Relaxed structures: Ga2Al5As7

The Al and Ga atoms of Ga2Al5As7 were arranged in different patterns on the sites that they share. All patterns used one cell of 14 atoms with 7 of these sites, and the atoms and the lattice relaxed.

Ga2Al5As7 (C2), C2 order with 52% unlike pairs, relaxed in PBEsol (GPAW):
{"group": "C2", "cell": {"a": 12.717, "b": 5.686, "c": 8.992, "beta": 98.13}, "sites": [["Al", "2a", 0, 0.8575, 0], ["Al", "4c", 0.143, 0.8571, 0.4286], ["Al", "4c", 0.2143, 0.3574, 0.1429], ["As", "2b", 0, 0.1063, 0.5], ["As", "4c", 0.0718, 0.6081, 0.2141], ["As", "4c", 0.1431, 0.1068, 0.9291], ["As", "4c", 0.2146, 0.6078, 0.6428], ["Ga", "4c", 0.0713, 0.3574, 0.7143]]}

Ga2Al5As7 (C2), C2 order with 43% unlike pairs, relaxed in PBEsol (GPAW):
{"group": "C2", "cell": {"a": 12.718, "b": 5.687, "c": 8.989, "beta": 98.12}, "sites": [["Al", "2a", 0, 0.5721, 0], ["Al", "4c", 0.0713, 0.0713, 0.7143], ["Al", "4c", 0.2143, 0.0721, 0.1428], ["As", "2b", 0, 0.8225, 0.5], ["As", "4c", 0.0713, 0.3211, 0.2137], ["As", "4c", 0.1428, 0.8217, 0.9287], ["As", "4c", 0.2141, 0.3215, 0.6436], ["Ga", "4c", 0.1429, 0.5714, 0.4287]]}
